Computed properties of BaSrZrSnO6 (P4mm)

This crystal was built from BaSrSn2O6 (Cm; itself made from BaTiO3 by substitution) by making a 1 + 1 superlattice of Sn and Zr (001) planes.

How was it computed?
Structure relaxed by PBEsol in the program VASP. Also run on that structure: the hybrid HSE06@PBE (GPAW).

Computing times, on virtual CPUs of a shared server
Method | k-points | One run
PBEsol (VASP) | 7×7×3 | not given
LAK (VASP) | 7×7×3 | not given
HSE06@PBE (GPAW) | 4×4×2 | 4.1 min on 4 CPUs
One run is the wall time to compute the 10-atom cell from scratch, at fixed geometry with those k-points, plus any analysis of its bands, orbitals and charges, which differs between methods.

A machine-learned potential finds that this structure, once disturbed, distorts and gains at least 8 meV per atom.

Where are the atoms?
The crystal is tetragonal (P4mm). Its primitive cell in JSON:
{"lattice_angstrom": [[4.1381, 0.0, 0.0], [0.0, 4.1381, 0.0], [0.0, 0.0, 8.2083]], "species": ["O", "O", "O", "O", "O", "O", "Sr", "Zr", "Sn", "Ba"], "fractional": [[0.9942, 0.4942, 0.2501], [0.4942, 0.9942, 0.2501], [0.4942, 0.4942, 0.4997], [0.9942, 0.4942, 0.738], [0.4942, 0.9942, 0.738], [0.4942, 0.4942, 0.9945], [0.9942, 0.9942, 0.5057], [0.4942, 0.4942, 0.2517], [0.4942, 0.4942, 0.7461], [0.9942, 0.9942, 0.9971]]}

What does the calculation predict?
Property | Method and value
Band gap (eV) | PBEsol gives 2.50, HSE06@PBE gives 4.21
Formation energy (eV/atom) | PBEsol gives −2.871
Volume per atom (Å³) | PBEsol gives 14.06

In PBEsol the gap is indirect; the valence edge is mainly O p.

What is known of its stability?
At 0 K, the machine-learned potential MACE-MPA-0+D3(BJ) finds it unstable, with imaginary vibration in a supercell of 40 atoms (down to 139i cm⁻¹).